Crystal record: Ni2Zn2Ta2O9 (P-3c1)

The starting structure is that of Mn2Zn2Nb2O9 (P3c1), with Mn replaced by Ni, and Nb replaced by Ta.

VASP relaxed the atoms and the lattice in PBE+U, with PBE PAW potentials (O, Ni_pv, Zn, Ta_pv), a 520 eV cutoff, Gaussian smearing of 0.05 eV, U = 6.2 eV on Ni d and 5×5×2 k-points along the computed cell's own vectors. r2SCAN was run once at that geometry, with no U, from the same starting spins. The spins are collinear and spin–orbit coupling is left out, so no moment has an orbital part. An atom's moment is the part within a sphere round it, so the atoms' moments needn't add up to the cell's. In a test, such moments on V to Ni lay typically 0.2 to 0.4 μB from measured ordered moments. In a test, a search of spin orders like the one below ended with antiparallel spins for three in four known antiferromagnets, and with parallel ones for seven in eight ferromagnets.

Computing times, on virtual CPUs of a shared Intel Xeon server
Method | k-points | Work | Runs | Total CPU time
PBE+U (VASP) | 5×5×2 | 1 cell of 30 atoms, relaxed | 6 | 3.8 h
r2SCAN (VASP) | 5×5×2 | 1 cell of 30 atoms, fixed geometry | 1 | 85 min
A total includes any relaxation, mostly from another method's geometry, and further runs for band edges, spin states, other properties or references, whose cells and meshes can differ.

The PBE+U formation energy is against the pure elements, each relaxed by the same method but with no U on Ni. It includes the fitted corrections of Wang et al. (2021) that the Materials Project uses: −0.687 eV for each O and −2.541 eV for each Ni. In a test on known compounds, such values lay typically 0.05 eV per atom from measured enthalpies, and over 0.18 in one case of ten. It doesn't show whether the crystal is stable against other compounds.

The crystal is trigonal (P-3c1). Its 30-atom cell in JSON:
{"lattice_angstrom": [[5.21, 0.0, 0.0], [-2.605, 4.512, 0.0], [0.0, 0.0, 14.2297]], "species": ["O", "O", "O", "O", "O", "O", "O", "O", "O", "O", "O", "O", "O", "O", "O", "O", "O", "O", "Ni", "Ni", "Ni", "Ni", "Zn", "Zn", "Zn", "Zn", "Ta", "Ta", "Ta", "Ta"], "fractional": [[0.678, 0.6599, 0.5856], [0.0, 0.7163, 0.753], [0.6599, 0.9819, 0.4204], [0.322, 0.3401, 0.4204], [0.9819, 0.322, 0.5856], [0.7163, 0.7163, 0.253], [0.0181, 0.3401, 0.9204], [0.3401, 0.0181, 0.5856], [0.3401, 0.322, 0.0856], [0.0181, 0.678, 0.4204], [0.6599, 0.678, 0.9204], [0.678, 0.0181, 0.0856], [0.7163, 0.0, 0.753], [0.2837, 0.2837, 0.753], [0.2837, 0.0, 0.253], [0.9819, 0.6599, 0.0856], [0.0, 0.2837, 0.253], [0.322, 0.9819, 0.9204], [0.3333, 0.6667, 0.0114], [0.3333, 0.6667, 0.5114], [0.6667, 0.3333, 0.9946], [0.6667, 0.3333, 0.4946], [0.6667, 0.3333, 0.7053], [0.3333, 0.6667, 0.3007], [0.3333, 0.6667, 0.8007], [0.6667, 0.3333, 0.2053], [0.0, 0.0, 0.6422], [0.0, 0.0, 0.1422], [0.0, 0.0, 0.8638], [0.0, 0.0, 0.3638]]}

Spin moments in μB, in the same order of atoms:
PBE+U: 0.00 0.00 0.00 0.00 0.00 0.00 0.00 0.00 0.00 0.00 0.00 0.00 0.00 0.00 0.00 0.00 0.00 0.00 1.80 −1.80 −1.80 1.80 0.00 0.00 0.00 0.00 0.00 0.00 0.00 0.00
r2SCAN: 0.00 0.00 0.00 0.00 0.00 0.00 0.00 0.00 0.00 0.00 0.00 0.00 0.00 0.00 0.00 0.00 0.00 0.00 1.69 −1.69 −1.69 1.69 0.00 0.00 0.00 0.00 0.01 −0.01 0.01 −0.01

Property | Method and value
Net spin moment of the 30-atom cell | PBE+U gives 0.00 μB, r2SCAN gives 0.00 μB
Formation energy | PBE+U gives −2.353 eV/atom
Volume | PBE+U gives 11.15 Å³ per atom

In PBE+U the state given has antiparallel spins that cancel, and a gap at the computed k-points. Its spins started with sizes of 3 μB on Ni. The crystal was first relaxed from a start with parallel spins, and two other patterns of signs were then tried at that geometry. The lower lay 4 meV per atom of Ni below the first state, so it was relaxed in its turn and is the one given. The first had parallel spins, with a net moment of 8.00 μB for this cell. So small a difference leaves the true order open. The relaxation kept the symmetry of the atoms and their starting spins. Any distortions of under 0.02 Å were then averaged out. The crystal started in the space group P3c1 and ended in P-3c1. That change may belong to this one state at 0 K, and need not be seen in a sample.